Relaxed structures: Sr2CaMoO6

In Sr2CaMoO6, one Ca atom in 4 was replaced by Mg or Ag. All runs used one cell of 40 atoms, in which the atoms and the lattice relaxed.

Sr2CaMoO6 (P21/c), relaxed in r2SCAN+rVV10:
{"group": "P2_1/c", "cell": {"a": 5.732, "b": 5.846, "c": 9.948, "beta": 125.0}, "sites": [["Ca", "2a", 0, 0, 0], ["Mo", "2d", 0.5, 0, 0.5], ["O", "4e", 0.1905, 0.0261, 0.2728], ["O", "4e", 0.271, 0.6872, 0.0403], ["O", "4e", 0.3639, 0.2312, 0.0471], ["Sr", "4e", 0.2583, 0.0437, 0.7488]]}

Mg substituting for Ca in Sr2CaMoO6 (P21/c), 1 in 4, relaxed in r2SCAN:
{"group": "P-1", "cell": {"a": 8.131, "b": 8.163, "c": 9.914, "alpha": 114.0, "beta": 113.71, "gamma": 90.6}, "sites": [["Ca", "1g", 0, 0.5, 0.5], ["Ca", "2i", 0.2496, 0.2517, 0.0042], ["Mg", "1f", 0.5, 0, 0.5], ["Mo", "1b", 0, 0, 0.5], ["Mo", "1h", 0.5, 0.5, 0.5], ["Mo", "2i", 0.2511, 0.7465, 0.0013], ["O", "2i", 0.0095, 0.2083, 0.4589], ["O", "2i", 0.0438, 0.7306, 0.0438], ["O", "2i", 0.1114, 0.5814, 0.7765], ["O", "2i", 0.1502, 0.1469, 0.7296], ["O", "2i", 0.1879, 0.9576, 0.967], ["O", "2i", 0.2223, 0.9567, 0.4714], ["O", "2i", 0.303, 0.5597, 0.559], ["O", "2i", 0.3199, 0.5442, 0.0469], ["O", "2i", 0.3246, 0.3652, 0.275], ["O", "2i", 0.3957, 0.9066, 0.2432], ["O", "2i", 0.4636, 0.7817, 0.9704], ["O", "2i", 0.4886, 0.2787, 0.5293], ["Sr", "2i", 0.1449, 0.0953, 0.2518], ["Sr", "2i", 0.1538, 0.6243, 0.2574], ["Sr", "2i", 0.3601, 0.3831, 0.7419], ["Sr", "2i", 0.3601, 0.8978, 0.7504]]}

Mg substituting for Ca in Sr2CaMoO6 (P21/c), 1 in 4, relaxed in PBEsol:
{"group": "P-1", "cell": {"a": 8.094, "b": 8.126, "c": 9.852, "alpha": 113.88, "beta": 113.64, "gamma": 90.9}, "sites": [["Ca", "1g", 0, 0.5, 0.5], ["Ca", "2i", 0.2497, 0.2518, 0.0046], ["Mg", "1f", 0.5, 0, 0.5], ["Mo", "1b", 0, 0, 0.5], ["Mo", "1h", 0.5, 0.5, 0.5], ["Mo", "2i", 0.2514, 0.7471, 0.0016], ["O", "2i", 0.0128, 0.2085, 0.4582], ["O", "2i", 0.0439, 0.7304, 0.0454], ["O", "2i", 0.1107, 0.5779, 0.776], ["O", "2i", 0.1548, 0.1467, 0.7303], ["O", "2i", 0.1852, 0.9561, 0.9634], ["O", "2i", 0.2205, 0.9519, 0.4683], ["O", "2i", 0.3041, 0.5636, 0.5615], ["O", "2i", 0.3211, 0.3639, 0.2747], ["O", "2i", 0.3217, 0.5455, 0.0499], ["O", "2i", 0.3965, 0.9102, 0.2428], ["O", "2i", 0.4633, 0.7819, 0.9683], ["O", "2i", 0.4868, 0.2798, 0.5319], ["Sr", "2i", 0.1462, 0.0934, 0.2523], ["Sr", "2i", 0.1559, 0.6222, 0.2565], ["Sr", "2i", 0.3567, 0.8995, 0.7512], ["Sr", "2i", 0.3583, 0.3868, 0.7423]]}

Mg substituting for Ca in Sr2CaMoO6 (P21/c), 1 in 4, relaxed in r2SCAN+rVV10:
{"group": "P-1", "cell": {"a": 8.1, "b": 8.134, "c": 9.882, "alpha": 114.07, "beta": 113.7, "gamma": 90.51}, "sites": [["Ca", "1g", 0, 0.5, 0.5], ["Ca", "2i", 0.2498, 0.2518, 0.0046], ["Mg", "1f", 0.5, 0, 0.5], ["Mo", "1b", 0, 0, 0.5], ["Mo", "1h", 0.5, 0.5, 0.5], ["Mo", "2i", 0.2511, 0.7463, 0.0011], ["O", "2i", 0.0082, 0.2083, 0.4581], ["O", "2i", 0.0433, 0.73, 0.0435], ["O", "2i", 0.1106, 0.581, 0.7756], ["O", "2i", 0.1491, 0.1484, 0.7301], ["O", "2i", 0.1876, 0.9582, 0.967], ["O", "2i", 0.2235, 0.9579, 0.4724], ["O", "2i", 0.3029, 0.5598, 0.5599], ["O", "2i", 0.3203, 0.5431, 0.0458], ["O", "2i", 0.3236, 0.3651, 0.2747], ["O", "2i", 0.3958, 0.9058, 0.2432], ["O", "2i", 0.4638, 0.7818, 0.9698], ["O", "2i", 0.4889, 0.2779, 0.529], ["Sr", "2i", 0.1443, 0.0957, 0.2517], ["Sr", "2i", 0.1528, 0.6248, 0.2577], ["Sr", "2i", 0.3602, 0.8978, 0.7506], ["Sr", "2i", 0.3603, 0.3828, 0.742]]}

Mg substituting for Ca in Sr2CaMoO6 (P21/c), 1 in 4, relaxed in HSE06:
{"group": "P-1", "cell": {"a": 8.121, "b": 8.15, "c": 9.897, "alpha": 113.9, "beta": 113.7, "gamma": 90.71}, "sites": [["Ca", "1g", 0, 0.5, 0.5], ["Ca", "2i", 0.2495, 0.2516, 0.0041], ["Mg", "1f", 0.5, 0, 0.5], ["Mo", "1b", 0, 0, 0.5], ["Mo", "1h", 0.5, 0.5, 0.5], ["Mo", "2i", 0.2506, 0.7461, 0.0006], ["O", "2i", 0.0113, 0.2077, 0.4602], ["O", "2i", 0.0451, 0.7313, 0.0441], ["O", "2i", 0.1128, 0.5814, 0.7783], ["O", "2i", 0.1509, 0.1445, 0.7282], ["O", "2i", 0.1884, 0.956, 0.9671], ["O", "2i", 0.2201, 0.9552, 0.4705], ["O", "2i", 0.3042, 0.5595, 0.5586], ["O", "2i", 0.3194, 0.5463, 0.0485], ["O", "2i", 0.3256, 0.3658, 0.2763], ["O", "2i", 0.3952, 0.907, 0.2428], ["O", "2i", 0.4627, 0.7818, 0.9716], ["O", "2i", 0.4884, 0.2804, 0.5297], ["Sr", "2i", 0.1461, 0.0941, 0.2521], ["Sr", "2i", 0.1557, 0.6246, 0.2571], ["Sr", "2i", 0.3605, 0.3817, 0.7411], ["Sr", "2i", 0.361, 0.8981, 0.75]]}

Ag substituting for Ca in Sr2CaMoO6 (P21/c), 1 in 4, spin-polarized, relaxed in r2SCAN:
{"group": "P-1", "cell": {"a": 8.218, "b": 8.254, "c": 9.929, "alpha": 114.07, "beta": 113.63, "gamma": 91.19}, "sites": [["Ag", "1f", 0.5, 0, 0.5], ["Ca", "1g", 0, 0.5, 0.5], ["Ca", "2i", 0.2517, 0.25, 0.0001], ["Mo", "1b", 0, 0, 0.5], ["Mo", "1h", 0.5, 0.5, 0.5], ["Mo", "2i", 0.2451, 0.7467, 0.9968], ["O", "2i", 0.0484, 0.8169, 0.0509], ["O", "2i", 0.0657, 0.7977, 0.5467], ["O", "2i", 0.0782, 0.6086, 0.7749], ["O", "2i", 0.1443, 0.1684, 0.7277], ["O", "2i", 0.2053, 0.0197, 0.4581], ["O", "2i", 0.2301, 0.5436, 0.0422], ["O", "2i", 0.2737, 0.9571, 0.9647], ["O", "2i", 0.2904, 0.4731, 0.538], ["O", "2i", 0.3624, 0.3277, 0.2714], ["O", "2i", 0.4174, 0.8959, 0.2385], ["O", "2i", 0.4273, 0.6947, 0.4502], ["O", "2i", 0.452, 0.6863, 0.9596], ["Sr", "2i", 0.1079, 0.1431, 0.2548], ["Sr", "2i", 0.1113, 0.6613, 0.2519], ["Sr", "2i", 0.3948, 0.8555, 0.7473], ["Sr", "2i", 0.4062, 0.3504, 0.7448]]}

Ag substituting for Ca in Sr2CaMoO6 (P21/c), 1 in 4, spin-polarized, relaxed in PBEsol:
{"group": "P-1", "cell": {"a": 8.174, "b": 8.205, "c": 9.871, "alpha": 113.95, "beta": 113.54, "gamma": 91.48}, "sites": [["Ag", "1f", 0.5, 0, 0.5], ["Ca", "1g", 0, 0.5, 0.5], ["Ca", "2i", 0.2514, 0.25, 0], ["Mo", "1b", 0, 0, 0.5], ["Mo", "1h", 0.5, 0.5, 0.5], ["Mo", "2i", 0.2461, 0.7475, 0.9979], ["O", "2i", 0.0493, 0.8193, 0.053], ["O", "2i", 0.0679, 0.7989, 0.5495], ["O", "2i", 0.0755, 0.6079, 0.7743], ["O", "2i", 0.1441, 0.1717, 0.7281], ["O", "2i", 0.2064, 0.021, 0.4576], ["O", "2i", 0.229, 0.5432, 0.0431], ["O", "2i", 0.2741, 0.9574, 0.9625], ["O", "2i", 0.2907, 0.4739, 0.5398], ["O", "2i", 0.3606, 0.3258, 0.271], ["O", "2i", 0.4203, 0.8956, 0.2364], ["O", "2i", 0.4269, 0.6953, 0.4486], ["O", "2i", 0.451, 0.6834, 0.9558], ["Sr", "2i", 0.1042, 0.1443, 0.2545], ["Sr", "2i", 0.1102, 0.6616, 0.2514], ["Sr", "2i", 0.3958, 0.8524, 0.7485], ["Sr", "2i", 0.4069, 0.3499, 0.7446]]}

Ag substituting for Ca in Sr2CaMoO6 (P21/c), 1 in 4, spin-polarized, relaxed in r2SCAN+rVV10:
{"group": "P-1", "cell": {"a": 8.189, "b": 8.224, "c": 9.899, "alpha": 114.09, "beta": 113.66, "gamma": 91.11}, "sites": [["Ag", "1f", 0.5, 0, 0.5], ["Ca", "1g", 0, 0.5, 0.5], ["Ca", "2i", 0.2517, 0.2499, 0.0001], ["Mo", "1b", 0, 0, 0.5], ["Mo", "1h", 0.5, 0.5, 0.5], ["Mo", "2i", 0.2452, 0.7469, 0.997], ["O", "2i", 0.0475, 0.8171, 0.0503], ["O", "2i", 0.0655, 0.7971, 0.5465], ["O", "2i", 0.0781, 0.608, 0.7743], ["O", "2i", 0.1449, 0.1684, 0.7282], ["O", "2i", 0.206, 0.0194, 0.458], ["O", "2i", 0.2299, 0.5431, 0.0422], ["O", "2i", 0.2736, 0.9574, 0.9641], ["O", "2i", 0.2902, 0.4736, 0.5385], ["O", "2i", 0.3616, 0.328, 0.2709], ["O", "2i", 0.4168, 0.8963, 0.2384], ["O", "2i", 0.4275, 0.6958, 0.4506], ["O", "2i", 0.4526, 0.6858, 0.9595], ["Sr", "2i", 0.1076, 0.1429, 0.2545], ["Sr", "2i", 0.1111, 0.6603, 0.2518], ["Sr", "2i", 0.3944, 0.8553, 0.7473], ["Sr", "2i", 0.4059, 0.3511, 0.7452]]}

Ag substituting for Ca in Sr2CaMoO6 (P21/c), 1 in 4, spin-polarized, relaxed in HSE06:
{"group": "P-1", "cell": {"a": 8.202, "b": 8.257, "c": 9.913, "alpha": 114.09, "beta": 113.58, "gamma": 91.2}, "sites": [["Ag", "1f", 0.5, 0, 0.5], ["Ca", "1g", 0, 0.5, 0.5], ["Ca", "2i", 0.2517, 0.2499, 0.0003], ["Mo", "1b", 0, 0, 0.5], ["Mo", "1h", 0.5, 0.5, 0.5], ["Mo", "2i", 0.2438, 0.7458, 0.9954], ["O", "2i", 0.0506, 0.8169, 0.0524], ["O", "2i", 0.065, 0.7996, 0.547], ["O", "2i", 0.0781, 0.6098, 0.7765], ["O", "2i", 0.1431, 0.1676, 0.7264], ["O", "2i", 0.2049, 0.019, 0.4588], ["O", "2i", 0.2305, 0.5451, 0.0422], ["O", "2i", 0.2743, 0.9558, 0.9663], ["O", "2i", 0.2911, 0.4708, 0.537], ["O", "2i", 0.3644, 0.3275, 0.2723], ["O", "2i", 0.4179, 0.8958, 0.2405], ["O", "2i", 0.4258, 0.6918, 0.4498], ["O", "2i", 0.451, 0.6875, 0.9614], ["Sr", "2i", 0.111, 0.1426, 0.2565], ["Sr", "2i", 0.1124, 0.6628, 0.252], ["Sr", "2i", 0.3956, 0.8578, 0.7466], ["Sr", "2i", 0.4072, 0.3494, 0.7447]]}
